Relaxed structures: W3MoO12

In W3MoO12, every W atom was replaced by Cr or Re. Each began in the structure of W3MoO12, and the atoms and the lattice relaxed within its symmetry.

W3MoO12 (P4/mmm), unstable to distortion according to a learned potential, relaxed in PBE (CP2K):
{"group": "P4/mmm", "cell": {"a": 7.628, "c": 3.813}, "sites": [["Mo", "1c", 0.5, 0.5, 0], ["O", "1b", 0, 0, 0.5], ["O", "1d", 0.5, 0.5, 0.5], ["O", "2e", 0, 0.5, 0.5], ["O", "4l", 0, 0.2499, 0], ["O", "4n", 0.249, 0.5, 0], ["W", "1a", 0, 0, 0], ["W", "2f", 0, 0.5, 0]]}

Re3MoO12 (P4/mmm), relaxed in r2SCAN (VASP):
{"group": "P4/mmm", "cell": {"a": 7.545, "c": 3.769}, "sites": [["Mo", "1c", 0.5, 0.5, 0], ["O", "1b", 0, 0, 0.5], ["O", "1d", 0.5, 0.5, 0.5], ["O", "2e", 0, 0.5, 0.5], ["O", "4l", 0, 0.2493, 0], ["O", "4n", 0.2471, 0.5, 0], ["Re", "1a", 0, 0, 0], ["Re", "2f", 0, 0.5, 0]]}

Re3MoO12 (P4/mmm), relaxed in PBEsol (VASP):
{"group": "P4/mmm", "cell": {"a": 7.547, "c": 3.77}, "sites": [["Mo", "1c", 0.5, 0.5, 0], ["O", "1b", 0, 0, 0.5], ["O", "1d", 0.5, 0.5, 0.5], ["O", "2e", 0, 0.5, 0.5], ["O", "4l", 0, 0.2495, 0], ["O", "4n", 0.2476, 0.5, 0], ["Re", "1a", 0, 0, 0], ["Re", "2f", 0, 0.5, 0]]}

Re3MoO12 (P4/mmm), relaxed in PBE (CP2K):
{"group": "P4/mmm", "cell": {"a": 7.558, "c": 3.775}, "sites": [["Mo", "1c", 0.5, 0.5, 0], ["O", "1b", 0, 0, 0.5], ["O", "1d", 0.5, 0.5, 0.5], ["O", "2e", 0, 0.5, 0.5], ["O", "4l", 0, 0.2489, 0], ["O", "4n", 0.2448, 0.5, 0], ["Re", "1a", 0, 0, 0], ["Re", "2f", 0, 0.5, 0]]}

Re3MoO12 (P4/mmm), held on the lattice of W3MoO12, relaxed in r2SCAN (VASP):
{"group": "P4/mmm", "cell": {"a": 7.609, "c": 3.804}, "sites": [["Mo", "1c", 0.5, 0.5, 0], ["O", "1b", 0, 0, 0.5], ["O", "1d", 0.5, 0.5, 0.5], ["O", "2e", 0, 0.5, 0.5], ["O", "4l", 0, 0.2492, 0], ["O", "4n", 0.2468, 0.5, 0], ["Re", "1a", 0, 0, 0], ["Re", "2f", 0, 0.5, 0]]}

Re3MoO12 (P4/mmm), held on the lattice of W3MoO12, relaxed in PBEsol (VASP):
{"group": "P4/mmm", "cell": {"a": 7.608, "c": 3.804}, "sites": [["Mo", "1c", 0.5, 0.5, 0], ["O", "1b", 0, 0, 0.5], ["O", "1d", 0.5, 0.5, 0.5], ["O", "2e", 0, 0.5, 0.5], ["O", "4l", 0, 0.2494, 0], ["O", "4n", 0.2473, 0.5, 0], ["Re", "1a", 0, 0, 0], ["Re", "2f", 0, 0.5, 0]]}

Re3MoO12 (P4/mmm), held on the lattice of W3MoO12, relaxed in PBE (CP2K):
{"group": "P4/mmm", "cell": {"a": 7.628, "c": 3.813}, "sites": [["Mo", "1c", 0.5, 0.5, 0], ["O", "1b", 0, 0, 0.5], ["O", "1d", 0.5, 0.5, 0.5], ["O", "2e", 0, 0.5, 0.5], ["O", "4l", 0, 0.2487, 0], ["O", "4n", 0.2442, 0.5, 0], ["Re", "1a", 0, 0, 0], ["Re", "2f", 0, 0.5, 0]]}
